Relaxed structures: BiSbN2F2

One point defect at a time was put into BiSbN2F2: Sb vacancy; Bi-on-Sb antisite. The perfect cell has 24 atoms. Its lattice was held, and the atoms relaxed.

A neutral Sb vacancy in BiSbN2F2 (C2/c), 24-atom cell, spin-polarized, relaxed in PBE+D3(BJ):
23
Lattice="0.0822 0 -7.1638 -4.2578 -5.8773 0.0611 -4.2578 5.8773 0.0611" pbc="T T T"
F -7.147 0.557 -6.7
N -3.18 3.422 -6.589
N -3.008 -2.579 -6.187
Bi -5.242 -1.654 -6.187
Sb -5.166 3.73 -6.202
F -4.105 0.363 -6.128
F -0.597 -0.56 -4.997
Bi -3.142 -4.207 -4.432
N -5.239 -3.162 -4.416
N -5.303 2.715 -4.386
F -5.687 -0.56 -3.866
N -3.276 -2.579 -2.676
F -2.179 0.363 -2.735
Sb -5.376 -2.147 -2.599
Bi -5.3 4.223 -2.615
N -3.104 3.422 -2.274
F -7.653 0.557 -2.041
F -5.005 -0.565 -1.398
N -5.43 2.572 -0.855
Sb -3.183 -3.746 -0.85
N -5.194 -3.305 -0.783
Bi -3.183 1.553 -0.85
F -1.361 -0.565 -0.301

A neutral Bi-on-Sb antisite in BiSbN2F2 (C2/c), 24-atom cell, relaxed in PBE+D3(BJ):
24
Lattice="0.0822 0 -7.1638 -4.2578 -5.8773 0.0611 -4.2578 5.8773 0.0611" pbc="T T T"
F -7.073 0.551 -6.718
N -3.236 3.308 -6.341
N -3.013 -2.604 -6.185
Bi -5.22 -1.65 -6.199
Sb -5.256 3.747 -6.221
F -3.535 0.408 -5.75
F -0.72 -0.537 -5.042
Bi -3.142 -4.201 -4.432
N -5.311 -3.228 -4.435
Bi -3.142 2.096 -4.432
N -5.23 2.649 -4.367
F -5.564 -0.537 -3.821
F -2.749 0.408 -3.113
N -3.271 -2.604 -2.678
Sb -5.286 -2.13 -2.581
Bi -5.321 4.227 -2.603
N -3.048 3.308 -2.522
F -7.727 0.551 -2.023
F -5.003 -0.534 -1.354
N -5.433 2.61 -0.878
Sb -3.183 -3.734 -0.85
N -5.191 -3.268 -0.76
Bi -3.183 1.697 -0.85
F -1.363 -0.534 -0.345
